Crystal record: NiCo3 (P4/nmm)

NiCo3 was derived from IrPt3 (P4/nmm) by replacing Ir by Ni, then replacing Pt by Co.

How was it computed?
Structure relaxed by PBEsol in the program VASP. Relaxed separately: the machine-learned potential PET-OMat-S.

Computing times, on virtual CPUs of a shared Intel Xeon server
Method | k-points | One run
PBEsol (VASP) | 15×15×3 | not given
MS2 (VASP) | 15×15×3 | not given
PET-OMat-S | n/a | under 1 s on 1 CPU
PBEsol+DMFT (w2dynamics) | 14×14×2 | 9.5 min on 16 CPUs
One run is the wall time to compute the 8-atom cell from scratch, at fixed geometry with those k-points, plus any analysis of its bands, orbitals and charges, which differs between methods. DMFT's k-points and times are for primitive cells, which can have fewer atoms, and one run covers its bands and all the iterations of its loop.

The anisotropy is the energy with the spins across an axis, as a mean over such directions, less that with them along it. Here that axis is the crystal's main axis of symmetry. It is the spin-orbit part alone, with no dipolar or shape energy, for a perfectly ordered crystal at 0 K, from the magnetic force theorem on a finer k-mesh than the one listed (in the first method, 26×26×5). In tests on 17 metals, PBEsol gave the measured sign for 16, but came within a factor of two for only 10. Bulk NiCo3 was computed with parallel spins. At its relaxed geometry under PBEsol, one antiparallel start ends about 140 meV per magnetic atom higher, and no other order was tried.

What does the calculation predict?
Property | Method and value
Formation energy (eV/atom) | PBEsol gives 0.008, PET-OMat-S gives 0.007
Spin moment per atom (μB) | PBEsol gives 1.36
Volume per atom (Å³) | PBEsol gives 10.37, PET-OMat-S gives 10.83
Magnetocrystalline anisotropy (positive for an easy axis), in meV/atom | PBEsol gives −0.018

It has no band gap in PBEsol, and the states at the Fermi level are mainly Co d and Ni d. Dynamical mean-field theory (PBEsol+DMFT in w2dynamics; U = 7.3 eV and J = 0.88 eV on Co d; U = 8.5 eV and J = 0.93 eV on Ni d) describes the paramagnet at 600 K. Such results depend on U and J. The paramagnet is a Fermi liquid. It has a mass enhancement of 2.2 and unscreened d moments of up to 0.8 μB.

What has been measured?
A sample of this composition has been made, with a cell that fits Fm-3m (Evdokimenko et al., 2022).

What is known of its stability?
At 0 K, PET-OMat-S finds no imaginary vibration at the zone centre.

Where are the atoms?
The crystal is tetragonal (P4/nmm). Its primitive cell in POSCAR format:
NiCo3
1.0
2.4471 0 0
0 2.4471 0
0 0 13.8516
Ni Co
2 6
Direct
0.5 0 0.0636
0 0.5 0.9364
0.5 0 0.3127
0 0.5 0.6873
0.5 0 0.5625
0 0.5 0.4375
0.5 0 0.8118
0 0.5 0.1882